Crystal record: Rh7Al3 (C2/m)

The starting structure is a calculated one from the Open Quantum Materials Database.

How was it computed?
r2SCAN: meta-GGA DFT (VASP), gave the structure
PBEsol: plane-wave DFT (GPAW), relaxed for itself
PET-MAD-S 1.6: machine-learned potential, relaxed for itself

Computing times, on virtual CPUs of a shared Intel Xeon server
Method | k-points | One run
r2SCAN (VASP) | 8×8×6 | not given
r2SCAN (GPAW) | 8×8×6 | 8.9 min on 8 CPUs
PBEsol (GPAW) | 8×8×6 | 2.6 min on 8 CPUs
r2SCAN-L (VASP) | 8×8×6 | not given
PET-MAD-S 1.6 | n/a | under 1 s on 1 CPU
One run is the wall time to compute the 10-atom cell from scratch, at fixed geometry with those k-points, plus any analysis of its bands, orbitals and charges, which differs between methods.

The density of states is a broadened average over interpolated bands, and can be 20% or more from the value at the Fermi level itself.

Where are the atoms?
The crystal is monoclinic (C2/m). Its primitive cell in JSON:
{"lattice_angstrom": [[6.6308, -2.0418, 0.0018], [6.6308, 2.0418, 0.0018], [-1.33, 0.0, 5.0333]], "species": ["Al", "Al", "Al", "Rh", "Rh", "Rh", "Rh", "Rh", "Rh", "Rh"], "fractional": [[0.0, 0.0, 0.5], [0.1934, 0.1934, 0.1514], [0.8066, 0.8066, 0.8486], [0.0, 0.0, 0.0], [0.2073, 0.2073, 0.643], [0.7927, 0.7927, 0.357], [0.3799, 0.3799, 0.117], [0.6201, 0.6201, 0.883], [0.4161, 0.4161, 0.6405], [0.5839, 0.5839, 0.3595]]}

What does the calculation predict?
Property | Method and value
Formation energy (eV/atom) | r2SCAN gives −0.623, PBEsol gives −0.561, PET-MAD-S 1.6 gives −0.624
Volume per atom (Å³) | r2SCAN gives 13.63, PBEsol gives 13.59, PET-MAD-S 1.6 gives 13.57
Bulk modulus (GPa) | PET-MAD-S 1.6 gives 210
Density of states at E_F (states/eV per atom) | r2SCAN gives 0.68, PBEsol gives 0.77

It has no band gap in r2SCAN, and the states at the Fermi level are mainly Rh d.

What is known of its stability?
At 0 K, PET-MAD-S 1.6 finds no imaginary vibration in a supercell of 80 atoms.